Trigonal RbIrS2 from first principles

RbIrS2 was built from HIrS2 (R3m) by replacing H by Rb.

VASP relaxed the cell in r2SCAN, with PBE PAW potentials (S, Rb_sv, Ir), a 520 eV cutoff, Gaussian smearing of 0.1 eV. That geometry also served for RPA@r2SCAN (VASP). A copy was also relaxed with PBEsol (Quantum ESPRESSO).

Computing times, on virtual CPUs of a shared Intel Xeon server
Method | k-points | One run
r2SCAN (VASP) | 9×9×9 | not given
r2SCAN (GPAW) | 9×9×9 | 6.1 min on 8 CPUs
PBEsol (Quantum ESPRESSO) | 9×9×9 | not given
TASK (VASP) | 9×9×9 | not given
TPSS (VASP) | 9×9×9 | not given
HSE06 (VASP) | 5×5×5 | not given
HSEsol (VASP) | 5×5×5 | not given
RPA@r2SCAN (VASP) | n/a | not given
One run is the wall time to compute the 4-atom cell from scratch, at fixed geometry with those k-points, plus any analysis of its bands, orbitals and charges, which differs between methods. The RPA's time for a cell covers about twenty starts of its program, on the primitive cell and several k-meshes, which count as one run.

The cell's proportions changed by 44% as it relaxed. A machine-learned potential finds that this structure, once disturbed, distorts and gains at least 276 meV per atom. The formation energy's elemental references include the S8 molecule. The RPA's numerical error is about 5 meV per atom in a crystal with a clear gap and 15 in one without, or at times three times that, so it doesn't resolve smaller differences. The Fermi velocity is from interpolated bands, which at times puts it 10 to 20% too low. The density of states is a broadened average over interpolated bands, and can be 20% or more from the value at the Fermi level itself.

The crystal is trigonal (R-3m). Its primitive cell in POSCAR format:
RbIrS2
1.0
1.8482 3.2012 0
-1.8482 3.2012 0
0 -2.1341 8.4237
Rb S Ir
1 2 1
Direct
0.5086 0.5086 0.5259
0.6308 0.6308 0.8923
0.3865 0.3865 0.1594
0.0086 0.0086 0.0259

At 0 K, the machine-learned potential MACE-MPA-0 finds it unstable, with imaginary vibration at the zone centre (down to 43i cm⁻¹).

Formation energy (eV/atom): r2SCAN gives −0.509, PBEsol gives −0.437, RPA@r2SCAN gives −0.507
Volume per atom (Å³): r2SCAN gives 24.92, PBEsol gives 24.45
Density of states at E_F (states/eV per atom): r2SCAN gives 0.30, PBEsol gives 0.34
Mean Fermi velocity (10⁵ m/s): r2SCAN gives 2.4, PBEsol gives 2.5

It has no band gap in r2SCAN, and the states at the Fermi level are mainly Ir d and S p. TASK in the program VASP disagrees on the band gap, giving 1.01 eV.